Crystal record: MgYNi2Si2 (P-3m1)

MgYNi2Si2 was modelled from MgYPt2Si2 (P-3m1) by replacing Pt by Ni.

We optimised the atoms and lattice with plane-wave r2SCAN in our DFT code, keeping the symmetry. For comparison we relaxed it with PBEsol (our DFT code).

Computing times, on virtual CPUs of a shared AMD EPYC server
Method | k-points | One run
r2SCAN (our DFT code) | 9×9×5 | 28 s on 1 CPU
PBEsol (our DFT code) | 9×9×5 | 17 s on 1 CPU
MS-PBEl (VASP) | 9×9×5 | not given
SCAN (VASP) | 9×9×5 | not given
HSE06 (our DFT code) | 7×7×4 | 39 s on 2 CPUs
One run is the wall time to compute the 6-atom cell from scratch, at fixed geometry with those k-points, plus any analysis of its bands, orbitals and charges, which differs between methods.

The properties listed below are for a state with no moment on Ni. The plasma energy is the unscreened one, from the bands' slopes on the Fermi surface, which was sampled on a fine grid of its own, and not on the k-mesh. It is not the plasmon's energy, which is shifted by transitions between bands. Among metals that have been measured, Drude fits to optical data mostly come within 10% of such values for simple and noble metals. They are up to about 40% lower for transition metals and their compounds, and lower still for strongly correlated ones. The mean over directions is a root mean square, and can be far from the value in any one direction: here the values in the basal plane and along c differ by a factor of up to 1.5. The resistivity is only the part that phonons cause in a perfect, ordered crystal, by the Boltzmann equation with harmonic phonons and no thermal expansion. In tests, half of 74 compounds measured 1.1 to 2 times r2SCAN's value, or 1.2 to 2.1 times PBEsol's, in part from their defects. A quarter measured more, carbides often several times as much, and a few about a third less than was computed. The mean over directions is the inverse of the mean conductivity, and is near a polycrystal's value.

data_MgYNi2Si2
_symmetry_space_group_name_H-M 'P-3m1'
_symmetry_Int_Tables_number 164
_cell_length_a 4.042
_cell_length_b 4.042
_cell_length_c 6.612
_cell_angle_alpha 90
_cell_angle_beta 90
_cell_angle_gamma 120
loop_
_atom_site_label
_atom_site_fract_x
_atom_site_fract_y
_atom_site_fract_z
Mg1 0 0 0.5
Si1 0.6667 0.3333 0.2891
Y1 0 0 0
Ni1 0.3333 0.6667 0.3272

Formation energy (eV/atom): r2SCAN gives −0.658, PBEsol gives −0.684
Volume per atom (Å³): r2SCAN gives 15.59, PBEsol gives 15.32
Resistivity from phonons at 300 K (mean over directions), in μΩ cm: r2SCAN gives 20.7, PBEsol gives 21.4
Drude plasma energy (mean over directions), in eV: r2SCAN gives 5.28, PBEsol gives 5.15

It has no band gap in r2SCAN.

At 0 K, r2SCAN finds no imaginary vibration in a supercell of 192 atoms.